Relaxed structures: CaCoNiGe2

Biaxial strain was applied to CaCoNiGe2 in the (001) plane. Positive strain is tensile. The atoms and the rest of the lattice relaxed, so that the only stress is the imposed one.

CaCoNiGe2 (I-4m2), spin-polarized, relaxed in LDA (GPAW) (doubtful):
{"group": "I-4m2", "cell": {"a": 3.913, "c": 10.042}, "sites": [["Ca", "2a", 0, 0, 0], ["Co", "2c", 0, 0.5, 0.25], ["Ge", "4e", 0, 0, 0.3706], ["Ni", "2d", 0, 0.5, 0.75]]}

CaCoNiGe2 (I-4m2), -1% biaxial strain in the (001) plane, spin-polarized, relaxed in PBEsol (VASP):
{"group": "I-4m2", "cell": {"a": 3.924, "c": 10.222}, "sites": [["Ca", "2a", 0, 0, 0], ["Co", "2c", 0, 0.5, 0.25], ["Ge", "4e", 0, 0, 0.3713], ["Ni", "2d", 0, 0.5, 0.75]]}

CaCoNiGe2 (I-4m2), -1% biaxial strain in the (001) plane, spin-polarized, relaxed in LDA (GPAW) (doubtful):
{"group": "I-4m2", "cell": {"a": 3.874, "c": 10.151}, "sites": [["Ca", "2a", 0, 0, 0], ["Co", "2c", 0, 0.5, 0.25], ["Ge", "4e", 0, 0, 0.3717], ["Ni", "2d", 0, 0.5, 0.75]]}

CaCoNiGe2 (I-4m2), -1% biaxial strain in the (001) plane, spin-polarized, relaxed in r2SCAN (our DFT code):
{"group": "I-4m2", "cell": {"a": 3.983, "c": 10.171}, "sites": [["Ca", "2a", 0, 0, 0], ["Co", "2c", 0, 0.5, 0.25], ["Ge", "4e", 0, 0, 0.3687], ["Ni", "2d", 0, 0.5, 0.75]]}

CaCoNiGe2 (I-4m2), -2% biaxial strain in the (001) plane, spin-polarized, relaxed in PBEsol (VASP):
{"group": "I-4m2", "cell": {"a": 3.884, "c": 10.335}, "sites": [["Ca", "2a", 0, 0, 0], ["Co", "2c", 0, 0.5, 0.25], ["Ge", "4e", 0, 0, 0.3725], ["Ni", "2d", 0, 0.5, 0.75]]}

CaCoNiGe2 (I-4m2), -2% biaxial strain in the (001) plane, spin-polarized, relaxed in LDA (GPAW):
{"group": "I-4m2", "cell": {"a": 3.835, "c": 10.267}, "sites": [["Ca", "2a", 0, 0, 0], ["Co", "2c", 0, 0.5, 0.25], ["Ge", "4e", 0, 0, 0.3727], ["Ni", "2d", 0, 0.5, 0.75]]}

CaCoNiGe2 (I-4m2), -2% biaxial strain in the (001) plane, spin-polarized, relaxed in r2SCAN (our DFT code):
{"group": "I-4m2", "cell": {"a": 3.943, "c": 10.269}, "sites": [["Ca", "2a", 0, 0, 0], ["Co", "2c", 0, 0.5, 0.25], ["Ge", "4e", 0, 0, 0.3695], ["Ni", "2d", 0, 0.5, 0.75]]}

CaCoNiGe2 (I-4m2), -3% biaxial strain in the (001) plane, spin-polarized, relaxed in PBEsol (VASP):
{"group": "I-4m2", "cell": {"a": 3.845, "c": 10.455}, "sites": [["Ca", "2a", 0, 0, 0], ["Co", "2c", 0, 0.5, 0.25], ["Ge", "4e", 0, 0, 0.3734], ["Ni", "2d", 0, 0.5, 0.75]]}

CaCoNiGe2 (I-4m2), -3% biaxial strain in the (001) plane, spin-polarized, relaxed in LDA (GPAW):
{"group": "I-4m2", "cell": {"a": 3.796, "c": 10.389}, "sites": [["Ca", "2a", 0, 0, 0], ["Co", "2c", 0, 0.5, 0.25], ["Ge", "4e", 0, 0, 0.3735], ["Ni", "2d", 0, 0.5, 0.75]]}

CaCoNiGe2 (I-4m2), -3% biaxial strain in the (001) plane, spin-polarized, relaxed in r2SCAN (our DFT code) (doubtful):
{"group": "I-4m2", "cell": {"a": 3.902, "c": 10.375}, "sites": [["Ca", "2a", 0, 0, 0], ["Co", "2c", 0, 0.5, 0.25], ["Ge", "4e", 0, 0, 0.3703], ["Ni", "2d", 0, 0.5, 0.75]]}

CaCoNiGe2 (I-4m2), -3% biaxial strain in the (001) plane, other dimensions held, spin-polarized, relaxed in PBEsol (VASP):
{"group": "I-4m2", "cell": {"a": 3.845, "c": 10.117}, "sites": [["Ca", "2a", 0, 0, 0], ["Co", "2c", 0, 0.5, 0.25], ["Ge", "4e", 0, 0, 0.3743], ["Ni", "2d", 0, 0.5, 0.75]]}

CaCoNiGe2 (I-4m2), -3% biaxial strain in the (001) plane, other dimensions held, spin-polarized, relaxed in LDA (GPAW):
{"group": "I-4m2", "cell": {"a": 3.796, "c": 10.041}, "sites": [["Ca", "2a", 0, 0, 0], ["Co", "2c", 0, 0.5, 0.25], ["Ge", "4e", 0, 0, 0.3745], ["Ni", "2d", 0, 0.5, 0.75]]}

CaCoNiGe2 (I-4m2), -3% biaxial strain in the (001) plane, other dimensions held, spin-polarized, relaxed in r2SCAN (our DFT code) (doubtful):
{"group": "I-4m2", "cell": {"a": 3.902, "c": 10.08}, "sites": [["Ca", "2a", 0, 0, 0], ["Co", "2c", 0, 0.5, 0.25], ["Ge", "4e", 0, 0, 0.3715], ["Ni", "2d", 0, 0.5, 0.75]]}
